Relaxed structures: CsRbGa6

Shear strain was applied to CsRbGa6 between [010] and [100]. The strain is the decrease of the right angle between them, in hundredths of a radian. Indices refer to the conventional cell of the ordered crystal (Cm). On the tetragonal axes of the simpler crystal in which Rb and Cs aren't told apart, [010] is of the type <100> and [100] is of the type <101>. Only the atoms relaxed in the strained cells.

CsRbGa6 (Cm), +1.8% shear strain between [010] and [100], relaxed in PBEsol (GPAW):
24
Lattice="-3.0952 8.1356 -0.0003 3.2421 8.1927 -0.0003 -0.0443 -4.9223 -11.6826" pbc="T T T"
Rb -3.122 3.205 -11.682
Ga 0.073 7.81 -11.597
Ga 0.048 5.234 -11.17
Rb 0.03 1.497 -10.945
Cs -0.032 -1.9 -9.523
Ga 0.089 8.85 -9.178
Ga 0.021 4.469 -8.75
Ga -1.908 2.932 -8.121
Ga 1.947 2.969 -8.122
Ga 0.056 6.752 -7.634
Ga 1.328 0.656 -7.153
Ga -1.318 0.607 -7.148
Cs -3.094 5.672 -5.838
Ga 0.095 10.27 -5.76
Ga 0.069 7.705 -5.35
Rb 0.057 3.954 -5.105
Cs -0.009 0.567 -3.674
Ga 0.111 11.28 -3.318
Ga 0.044 6.915 -2.924
Ga -1.886 5.378 -2.27
Ga 1.971 5.413 -2.274
Ga 0.079 9.186 -1.768
Ga -1.294 3.047 -1.286
Ga 1.349 3.096 -1.292

CsRbGa6 (Cm), +3.6% shear strain between [010] and [100], relaxed in PBEsol (GPAW):
24
Lattice="-3.0217 8.1071 -0.0003 3.3156 8.2212 -0.0003 -0.0886 -4.9223 -11.6826" pbc="T T T"
Ga 0.145 7.811 -11.597
Ga 0.097 5.234 -11.171
Rb 0.06 1.499 -10.942
Cs -0.064 -1.901 -9.527
Ga 0.177 8.85 -9.177
Ga 0.042 4.47 -8.75
Ga -1.888 2.913 -8.121
Ga 1.967 2.988 -8.12
Ga 0.113 6.751 -7.634
Ga 1.332 0.679 -7.156
Ga -1.313 0.583 -7.146
Cs -3.02 5.642 -5.84
Ga 0.189 10.27 -5.76
Ga 0.138 7.705 -5.35
Rb 0.113 3.957 -5.101
Cs -0.019 0.566 -3.678
Ga 0.222 11.28 -3.317
Ga 0.089 6.916 -2.924
Ga -1.844 5.361 -2.267
Ga 2.014 5.431 -2.275
Ga 0.158 9.185 -1.768
Ga -1.266 3.023 -1.284
Ga 1.377 3.12 -1.295
Rb -2.988 8.097 0

CsRbGa6 (Cm), +5.4% shear strain between [010] and [100], relaxed in PBEsol (GPAW):
24
Lattice="-2.9482 8.0786 -0.0003 3.389 8.2497 -0.0003 -0.1329 -4.9223 -11.6826" pbc="T T T"
Ga 0.218 7.81 -11.596
Ga 0.146 5.235 -11.171
Rb 0.088 1.502 -10.938
Cs -0.095 -1.901 -9.532
Ga 0.265 8.849 -9.176
Ga 0.062 4.47 -8.75
Ga -1.87 2.894 -8.12
Ga 1.985 3.005 -8.123
Ga 0.17 6.749 -7.633
Ga 1.336 0.703 -7.158
Ga -1.307 0.559 -7.145
Cs -2.946 5.613 -5.839
Ga 0.283 10.27 -5.76
Ga 0.208 7.706 -5.35
Rb 0.17 3.96 -5.095
Cs -0.027 0.567 -3.684
Ga 0.333 11.279 -3.317
Ga 0.134 6.917 -2.923
Ga -1.801 5.343 -2.263
Ga 2.056 5.449 -2.277
Ga 0.238 9.184 -1.767
Ga -1.236 2.999 -1.282
Ga 1.404 3.144 -1.298
Rb -2.899 8.066 0
